Relaxed structures: UPtAl

Films of UPtAl with (10-10) faces were cut to different thicknesses. Each has the bulk's composition, and bare surfaces. Indices refer to the conventional cell of the ordered crystal (P-62m). The in-plane lattice was held at the bulk's, and all atoms relaxed.

UPtAl (P-62m), spin-polarized, relaxed in PBEsol:
{"group": "P-62m", "cell": {"a": 6.87, "c": 4.143}, "sites": [["Al", "3f", 0, 0.2375, 0], ["Pt", "1b", 0, 0, 0.5], ["Pt", "2c", "1/3", "2/3", 0], ["U", "3g", 0, 0.5735, 0.5]]}

The (10-10) surface of UPtAl (P-62m), 5.9 Å film, spin-polarized, relaxed in PBEsol:
9
Lattice="6.8703 0 0 0 4.1429 0 0 0 18.0756" pbc="T T F"
U 1.863 2.071 6.66
Pt 0.032 0 7.233
Al 4.29 0 7.502
Al 1.896 0 9.038
Pt 3.453 2.071 9.038
U 6.328 2.071 9.038
Al 4.29 0 10.574
Pt 0.032 0 10.843
U 1.863 2.071 11.416

The (10-10) surface of UPtAl (P-62m), 11.9 Å film, spin-polarized, relaxed in PBEsol:
18
Lattice="6.8703 0 0 0 4.1429 0 0 0 24.0252" pbc="T T F"
U 1.842 2.071 6.696
Pt 0.022 0 7.243
Al 4.254 0 7.447
U 6.337 2.071 9.044
Al 1.849 0 9.076
Pt 3.443 2.071 9.08
Al 4.278 0 10.425
Pt 0.03 0 11.024
U 1.992 2.071 11.609
U 5.427 2.071 12.416
Pt 3.465 0 13.001
Al 0.842 0 13.601
Al 5.284 0 14.949
Pt 0.007 2.071 14.945
U 2.902 2.071 14.982
Al 0.819 0 16.578
Pt 3.457 0 16.782
U 5.277 2.071 17.329

The (10-10) surface of UPtAl (P-62m), 17.8 Å film, spin-polarized, relaxed in PBEsol:
27
Lattice="6.8703 0 0 0 4.1429 0 0 0 29.9748" pbc="T T F"
U 1.839 2.071 6.697
Pt 0.016 0 7.243
Al 4.249 0 7.448
U 6.335 2.071 9.048
Al 1.843 0 9.076
Pt 3.44 2.071 9.08
Al 4.272 0 10.429
Pt 0.016 0 11.027
U 1.988 2.071 11.598
U 5.412 2.071 12.438
Pt 3.452 0 13.011
Al 0.823 0 13.577
Al 5.254 0 14.987
Pt 0.009 2.071 14.987
U 2.939 2.071 14.987
Al 0.823 0 16.398
Pt 3.452 0 16.964
U 5.412 2.071 17.537
U 1.988 2.071 18.377
Pt 0.016 0 18.948
Al 4.272 0 19.546
Al 1.843 0 20.899
Pt 3.44 2.071 20.894
U 6.335 2.071 20.927
Al 4.249 0 22.527
Pt 0.016 0 22.732
U 1.839 2.071 23.278
